Relaxed structures: Ag14GaGe

One point defect at a time was put into Ag14GaGe: Ag vacancy (site 3 of 7); Ag vacancy (site 7 of 7); O interstitial. The perfect cell has 32 atoms. Its lattice was held, and the atoms relaxed.

Ag14GaGe (Amm2), relaxed in r2SCAN:
{"group": "Amm2", "cell": {"a": 9.393, "b": 5.89, "c": 9.984}, "sites": [["Ag", "2a", 0, 0, 0.497], ["Ag", "2a", 0, 0, 0.9973], ["Ag", "4c", 0.2491, 0, 0.1671], ["Ag", "4c", 0.2512, 0, 0.6675], ["Ag", "4d", 0, 0.2491, 0.7476], ["Ag", "4e", 0.5, 0.2493, 0.0833], ["Ag", "8f", 0.2519, 0.2482, 0.9163], ["Ga", "2b", 0.5, 0, 0.8313], ["Ge", "2b", 0.5, 0, 0.3338]]}

Ag14GaGe (Amm2), relaxed in PBEsol:
{"group": "Amm2", "cell": {"a": 9.281, "b": 5.814, "c": 9.885}, "sites": [["Ag", "2a", 0, 0, 0.4976], ["Ag", "2a", 0, 0, 0.9977], ["Ag", "4c", 0.2495, 0, 0.1669], ["Ag", "4c", 0.2515, 0, 0.6673], ["Ag", "4d", 0, 0.2491, 0.7482], ["Ag", "4e", 0.5, 0.2494, 0.0832], ["Ag", "8f", 0.2521, 0.2487, 0.9161], ["Ga", "2b", 0.5, 0, 0.8316], ["Ge", "2b", 0.5, 0, 0.333]]}

A neutral Ag vacancy (site 3 of 7) in Ag14GaGe (Amm2), 32-atom cell, relaxed in r2SCAN:
31
Lattice="0 -5.8898 0 9.3933 0 0 0 0 9.9843" pbc="T T T"
Ag 4.661 -4.447 0.875
Ag 4.661 -1.443 0.875
Ag 2.353 -2.945 1.66
Ag 7.038 -2.945 1.68
Ag 7.072 0 1.669
Ag 0.038 -4.43 2.451
Ag 0.038 -1.459 2.451
Ga 4.689 -2.945 3.308
Ge 4.669 0 3.303
Ag 2.39 -4.432 4.1
Ag 2.39 -1.458 4.1
Ag 7.021 -4.414 4.156
Ag 7.021 -1.476 4.156
Ag 0.024 -2.945 4.935
Ag 0.011 0 4.945
Ag 4.697 -4.414 5.836
Ag 4.697 -1.476 5.836
Ag 2.341 -2.945 6.648
Ag 7.072 -2.945 6.655
Ag 2.357 0 6.656
Ag 7.027 0 6.677
Ag 0.001 -4.425 7.461
Ag 0.001 -1.465 7.461
Ga 4.666 0 8.34
Ge 4.686 -2.945 8.353
Ag 2.359 -4.443 9.178
Ag 7.012 -4.423 9.156
Ag 7.012 -1.467 9.156
Ag 2.359 -1.446 9.178
Ag 0 -2.945 9.955
Ag 0.014 0 9.96

A neutral Ag vacancy (site 3 of 7) in Ag14GaGe (Amm2), 32-atom cell, relaxed in PBEsol:
31
Lattice="0 -5.8143 0 9.2806 0 0 0 0 9.8849" pbc="T T T"
Ag 4.607 -4.387 0.865
Ag 4.607 -1.427 0.865
Ag 2.328 -2.907 1.643
Ag 6.951 -2.907 1.66
Ag 6.981 0 1.651
Ag 0.035 -4.371 2.434
Ag 0.035 -1.443 2.434
Ga 4.636 -2.907 3.281
Ge 4.607 0 3.264
Ag 2.361 -4.375 4.06
Ag 6.935 -4.359 4.111
Ag 6.935 -1.455 4.111
Ag 2.361 -1.44 4.06
Ag 0.022 -2.907 4.893
Ag 0.009 0 4.902
Ag 4.64 -4.358 5.775
Ag 4.64 -1.456 5.775
Ag 2.316 -2.907 6.582
Ag 6.982 -2.907 6.588
Ag 2.331 0 6.588
Ag 6.94 0 6.606
Ag 0.002 -4.369 7.394
Ag 0.002 -1.446 7.394
Ge 4.632 -2.907 8.262
Ga 4.614 0 8.254
Ag 2.335 -4.383 9.083
Ag 6.928 -4.366 9.063
Ag 2.335 -1.432 9.083
Ag 6.928 -1.449 9.063
Ag -0.001 -2.907 9.86
Ag 0.017 0 9.868

A neutral Ag vacancy (site 7 of 7) in Ag14GaGe (Amm2), 32-atom cell, relaxed in r2SCAN:
31
Lattice="0 -5.8898 0 9.3933 0 0 0 0 9.9843" pbc="T T T"
Ag 4.691 -1.476 0.828
Ag 4.703 -4.422 0.856
Ag 2.367 -2.925 1.723
Ag 7.039 -2.945 1.676
Ag 2.355 -0.022 1.733
Ag 7.045 -0.001 1.681
Ag 0.017 -4.412 2.485
Ag 0.022 -1.478 2.484
Ga 4.638 -2.897 3.332
Ge 4.664 -0.077 3.349
Ag 7.005 -4.419 4.14
Ag 2.381 -4.392 4.163
Ag 7.073 -1.49 4.164
Ag 0.031 -2.943 4.955
Ag 0.041 -0.008 4.952
Ag 4.644 -1.478 5.735
Ag 4.681 -4.411 5.82
Ag 2.333 -2.923 6.631
Ag 2.354 -0.004 6.642
Ag 7.042 -2.948 6.654
Ag 7.022 -0.001 6.657
Ag 0.006 -4.422 7.462
Ag 9.39 -1.465 7.452
Ge 4.683 -2.916 8.291
Ga 4.694 -0.015 8.276
Ag 7.028 -4.427 9.148
Ag 7.031 -1.461 9.15
Ag 2.384 -4.425 9.161
Ag 2.359 -1.455 9.156
Ag 0.01 -5.887 9.972
Ag 0.01 -2.944 9.962

A neutral Ag vacancy (site 7 of 7) in Ag14GaGe (Amm2), 32-atom cell, relaxed in PBEsol:
31
Lattice="0 -5.8143 0 9.2806 0 0 0 0 9.8849" pbc="T T T"
Ag 4.644 -4.365 0.845
Ag 4.636 -1.454 0.826
Ag 2.342 -2.886 1.704
Ag 6.953 -2.906 1.656
Ag 2.327 -0.017 1.708
Ag 6.958 0 1.662
Ag 0.015 -4.354 2.463
Ag 0.022 -1.457 2.464
Ga 4.597 -2.884 3.297
Ge 4.593 -0.055 3.314
Ag 6.928 -4.365 4.099
Ag 2.352 -4.337 4.122
Ag 6.978 -1.468 4.116
Ag 0.031 -2.902 4.909
Ag 0.04 -0.009 4.907
Ag 4.591 -1.459 5.671
Ag 4.628 -4.356 5.767
Ag 2.311 -2.886 6.568
Ag 6.955 -2.908 6.585
Ag 2.331 -0.006 6.575
Ag 6.936 -0.004 6.588
Ag 0.007 -4.365 7.39
Ag 9.277 -1.447 7.385
Ge 4.628 -2.888 8.207
Ga 4.635 -0.01 8.2
Ag 2.354 -4.365 9.066
Ag 6.942 -4.368 9.052
Ag 2.336 -1.439 9.063
Ag 6.94 -1.446 9.056
Ag 0.008 -5.812 9.874
Ag 0.01 -2.906 9.867

A neutral O interstitial in Ag14GaGe (Amm2), 32-atom cell, relaxed in r2SCAN:
33
Lattice="0 -5.8898 0 9.3933 0 0 0 0 9.9843" pbc="T T T"
Ag 4.697 -1.515 0.81
Ag 4.697 -4.44 1.29
Ag 2.322 -2.971 1.644
Ag 7.071 -2.971 1.644
Ag 2.318 -0.068 1.639
Ag 7.075 -0.068 1.639
Ag 0 -4.467 2.443
Ag 0 -1.524 2.47
Ga 4.697 -2.883 3.344
Ge 4.697 -0.107 3.366
Ag 2.346 -4.457 4.113
Ag 7.047 -4.457 4.113
Ag 2.328 -1.532 4.135
Ag 7.065 -1.532 4.135
Ag 0 -2.999 4.94
Ag 0 -0.05 4.936
Ag 4.697 -4.46 5.685
Ag 4.697 -1.546 5.702
Ag 2.347 -3.017 6.639
Ag 7.046 -3.017 6.639
Ag 2.349 -0.04 6.629
Ag 7.044 -0.04 6.629
Ag 0 -4.476 7.421
Ag 0 -1.526 7.424
Ga 4.697 -0.136 8.054
Ge 4.697 -2.786 8.167
O 4.697 -4.427 9.044
Ag 2.392 -1.517 9.108
Ag 7.001 -1.517 9.108
Ag 2.228 -4.481 9.169
Ag 7.166 -4.481 9.169
Ag 0 -2.962 9.938
Ag 0 -0.097 9.94

A neutral O interstitial in Ag14GaGe (Amm2), 32-atom cell, relaxed in PBEsol:
33
Lattice="0 -5.8143 0 9.2806 0 0 0 0 9.8849" pbc="T T T"
Ag 4.64 -1.496 0.812
Ag 4.64 -4.387 1.276
Ag 2.297 -2.933 1.625
Ag 6.984 -2.933 1.625
Ag 2.292 -0.065 1.62
Ag 6.989 -0.065 1.62
Ag 0 -4.408 2.421
Ag 0 -1.503 2.446
Ga 4.64 -2.865 3.32
Ge 4.64 -0.083 3.339
Ag 2.321 -4.4 4.071
Ag 6.96 -4.4 4.071
Ag 2.305 -1.509 4.088
Ag 6.975 -1.509 4.088
Ag 0 -2.958 4.893
Ag 0 -0.045 4.89
Ag 4.64 -1.511 5.637
Ag 4.64 -4.396 5.653
Ag 2.319 -2.972 6.569
Ag 6.962 -2.972 6.569
Ag 2.322 -0.04 6.56
Ag 6.958 -0.04 6.56
Ag 0 -4.416 7.352
Ag 0 -1.503 7.356
Ga 4.64 -0.161 7.969
Ge 4.64 -2.765 8.055
O 4.64 -4.388 8.977
Ag 2.366 -1.501 9.016
Ag 6.915 -1.501 9.016
Ag 2.215 -4.422 9.072
Ag 7.066 -4.422 9.072
Ag 0 -2.929 9.839
Ag 0 -0.089 9.841
